Relaxed structures: MnCr2O4

In MnCr2O4, every Cr atom was replaced by Ti, Fe or Co. Each began in the structure of MnCr2O4, and the atoms and the lattice relaxed within its symmetry.

MnTi2O4 (Imm2), spin-polarized, relaxed in LDA (Quantum ESPRESSO):
{"group": "Imm2", "cell": {"a": 5.916, "b": 5.916, "c": 8.366}, "sites": [["Mn", "2a", 0, 0, 0.4999], ["Mn", "2b", 0, 0.5, 0.7499], ["O", "4c", 0.2281, 0.5, 0.136], ["O", "4c", 0.2355, 0, 0.1178], ["O", "4d", 0, 0.2357, 0.8822], ["O", "4d", 0, 0.2721, 0.364], ["Ti", "4c", 0.2441, 0, 0.8779], ["Ti", "4d", 0, 0.2443, 0.1221]]}

MnCo2O4 (I41/amd), spin-polarized, relaxed in LDA (Quantum ESPRESSO):
{"group": "I4_1/amd", "origin": 2, "cell": {"a": 5.645, "c": 7.981}, "sites": [["Co", "8d", 0, 0, 0.5], ["Mn", "4a", 0, 0.25, 0.875], ["O", "16h", 0, 0.0276, 0.2638]]}

MnTi2O4 (I-4m2), held on the lattice of MnCr2O4, spin-polarized, relaxed in LDA (Quantum ESPRESSO):
{"group": "I-4m2", "cell": {"a": 5.88, "c": 8.039}, "sites": [["Mn", "2b", 0, 0, 0.5], ["Mn", "2d", 0, 0.5, 0.75], ["O", "8i", 0, 0.2255, 0.8809], ["O", "8i", 0, 0.2683, 0.3751], ["Ti", "8i", 0, 0.2556, 0.1287]]}
